Relaxed structures: ZrWC2

The outermost plane of W on both faces of a (11-20) film of ZrWC2 was replaced by Ti, Nb or Mo. The film has 24 atoms in its cell. They relaxed, at the in-plane lattice that an earlier step gave it.

A (11-20) film of ZrWC2, about 9 Å thick (on the ordered crystal's own axes), relaxed in PBEsol:
24
Lattice="5.3908 0 0 0 5.3636 0 0 0 20.7417" pbc="T T F"
Zr 0 1.084 6.391
C 1.458 2.657 6.549
C 3.933 2.657 6.549
W 2.695 4.244 6.754
C 1.424 0.024 8.002
C 3.966 0.024 8.002
Zr 0 3.636 7.992
W 2.695 1.729 8.079
Zr 0 0.94 9.571
C 1.452 2.682 9.608
C 3.938 2.682 9.608
W 2.695 4.46 9.609
C 1.452 0 11.134
C 3.938 0 11.134
W 2.695 1.778 11.133
Zr 0 3.622 11.171
C 1.424 2.706 12.74
C 3.966 2.706 12.74
W 2.695 4.41 12.663
Zr 0 0.954 12.75
W 2.695 1.562 13.988
C 1.458 5.339 14.193
C 3.933 5.339 14.193
Zr 0 3.766 14.351

A (11-20) film of ZrWC2, about 9 Å thick (on the ordered crystal's own axes), with Ti for the outermost W, spin-polarized, relaxed in PBEsol:
24
Lattice="5.3908 0 0 0 5.3636 0 0 0 20.9648" pbc="T T F"
Zr 0 1.106 6.549
C 1.5 2.62 6.682
C 3.89 2.62 6.682
Ti 2.695 4.273 6.783
C 1.44 0.022 8.098
C 3.951 0.022 8.098
Zr 0 3.626 8.105
W 2.695 1.751 8.224
Zr 0 0.936 9.678
C 1.443 2.692 9.723
C 3.948 2.692 9.723
W 2.695 4.46 9.703
C 1.443 0.01 11.241
C 3.948 0.01 11.241
W 2.695 1.778 11.262
Zr 0 3.618 11.287
W 2.695 4.433 12.741
Zr 0 0.944 12.859
C 1.44 2.704 12.867
C 3.951 2.704 12.867
Ti 2.695 1.591 14.181
C 1.5 5.302 14.283
C 3.89 5.302 14.283
Zr 0 3.788 14.416

A (11-20) film of ZrWC2, about 9 Å thick (on the ordered crystal's own axes), with Nb for the outermost W, relaxed in PBEsol:
24
Lattice="5.3908 0 0 0 5.3636 0 0 0 20.9648" pbc="T T F"
Zr 0 1.08 6.518
C 1.465 2.61 6.685
C 3.926 2.61 6.685
Nb 2.695 4.294 6.723
C 1.432 0.025 8.114
C 3.959 0.025 8.114
Zr 0 3.629 8.103
W 2.695 1.747 8.216
Zr 0 0.938 9.682
C 1.446 2.694 9.724
C 3.945 2.694 9.724
W 2.695 4.471 9.707
C 1.446 0.012 11.241
C 3.945 0.012 11.241
W 2.695 1.789 11.257
Zr 0 3.62 11.282
W 2.695 4.428 12.749
Zr 0 0.947 12.862
C 1.432 2.707 12.851
C 3.959 2.707 12.851
Nb 2.695 1.612 14.241
C 1.465 5.292 14.28
C 3.926 5.292 14.28
Zr 0 3.762 14.446

A (11-20) film of ZrWC2, about 9 Å thick (on the ordered crystal's own axes), with Mo for the outermost W, relaxed in PBEsol:
24
Lattice="5.3908 0 0 0 5.3636 0 0 0 20.9648" pbc="T T F"
Zr 0 1.081 6.528
C 1.475 2.644 6.668
C 3.916 2.644 6.668
Mo 2.695 4.249 6.851
C 1.428 0.022 8.118
C 3.962 0.022 8.118
Zr 0 3.635 8.097
W 2.695 1.727 8.19
Zr 0 0.943 9.691
C 1.452 2.691 9.719
C 3.939 2.691 9.719
W 2.695 4.469 9.72
C 1.452 0.009 11.246
C 3.939 0.009 11.246
W 2.695 1.788 11.245
Zr 0 3.625 11.274
C 1.428 2.704 12.847
C 3.962 2.704 12.847
W 2.695 4.409 12.775
Zr 0 0.954 12.868
Mo 2.695 1.567 14.114
C 1.475 5.326 14.297
C 3.916 5.326 14.297
Zr 0 3.763 14.437
